Relaxed structures: PbSnO3

Hydrostatic pressure was applied to PbSnO3. The atoms and the lattice relaxed at each pressure.

PbSnO3 (Pm-3m), unstable to distortion according to a learned potential, relaxed in MS2 (VASP):
{"group": "Pm-3m", "cell": {"a": 4.061}, "sites": [["O", "3c", 0, 0.5, 0.5], ["Pb", "1a", 0, 0, 0], ["Sn", "1b", 0.5, 0.5, 0.5]]}

PbSnO3 (Pm-3m), at 2.5 GPa, relaxed in r2SCAN (our DFT code):
{"group": "Pm-3m", "cell": {"a": 4.056}, "sites": [["O", "3c", 0, 0.5, 0.5], ["Pb", "1a", 0, 0, 0], ["Sn", "1b", 0.5, 0.5, 0.5]]}

PbSnO3 (Pm-3m), at 2.5 GPa, relaxed in LDA (Quantum ESPRESSO):
{"group": "Pm-3m", "cell": {"a": 4.019}, "sites": [["O", "3c", 0, 0.5, 0.5], ["Pb", "1a", 0, 0, 0], ["Sn", "1b", 0.5, 0.5, 0.5]]}

PbSnO3 (Pm-3m), at 2.5 GPa, relaxed in PBEsol (GPAW):
{"group": "Pm-3m", "cell": {"a": 4.047}, "sites": [["O", "3c", 0, 0.5, 0.5], ["Pb", "1a", 0, 0, 0], ["Sn", "1b", 0.5, 0.5, 0.5]]}

PbSnO3 (Pm-3m), at 2.5 GPa, relaxed in MS2 (VASP):
{"group": "Pm-3m", "cell": {"a": 4.042}, "sites": [["O", "3c", 0, 0.5, 0.5], ["Pb", "1a", 0, 0, 0], ["Sn", "1b", 0.5, 0.5, 0.5]]}

PbSnO3 (Pm-3m), at 5 GPa, relaxed in r2SCAN (our DFT code):
{"group": "Pm-3m", "cell": {"a": 4.039}, "sites": [["O", "3c", 0, 0.5, 0.5], ["Pb", "1a", 0, 0, 0], ["Sn", "1b", 0.5, 0.5, 0.5]]}

PbSnO3 (Pm-3m), at 5 GPa, relaxed in MS2 (VASP):
{"group": "Pm-3m", "cell": {"a": 4.025}, "sites": [["O", "3c", 0, 0.5, 0.5], ["Pb", "1a", 0, 0, 0], ["Sn", "1b", 0.5, 0.5, 0.5]]}

PbSnO3 (Pm-3m), at 7.5 GPa, relaxed in r2SCAN (our DFT code):
{"group": "Pm-3m", "cell": {"a": 4.022}, "sites": [["O", "3c", 0, 0.5, 0.5], ["Pb", "1a", 0, 0, 0], ["Sn", "1b", 0.5, 0.5, 0.5]]}

PbSnO3 (Pm-3m), at 7.5 GPa, relaxed in LDA (Quantum ESPRESSO):
{"group": "Pm-3m", "cell": {"a": 3.986}, "sites": [["O", "3c", 0, 0.5, 0.5], ["Pb", "1a", 0, 0, 0], ["Sn", "1b", 0.5, 0.5, 0.5]]}

PbSnO3 (Pm-3m), at 7.5 GPa, relaxed in PBEsol (GPAW):
{"group": "Pm-3m", "cell": {"a": 4.011}, "sites": [["O", "3c", 0, 0.5, 0.5], ["Pb", "1a", 0, 0, 0], ["Sn", "1b", 0.5, 0.5, 0.5]]}

PbSnO3 (Pm-3m), at 7.5 GPa, relaxed in MS2 (VASP):
{"group": "Pm-3m", "cell": {"a": 4.008}, "sites": [["O", "3c", 0, 0.5, 0.5], ["Pb", "1a", 0, 0, 0], ["Sn", "1b", 0.5, 0.5, 0.5]]}
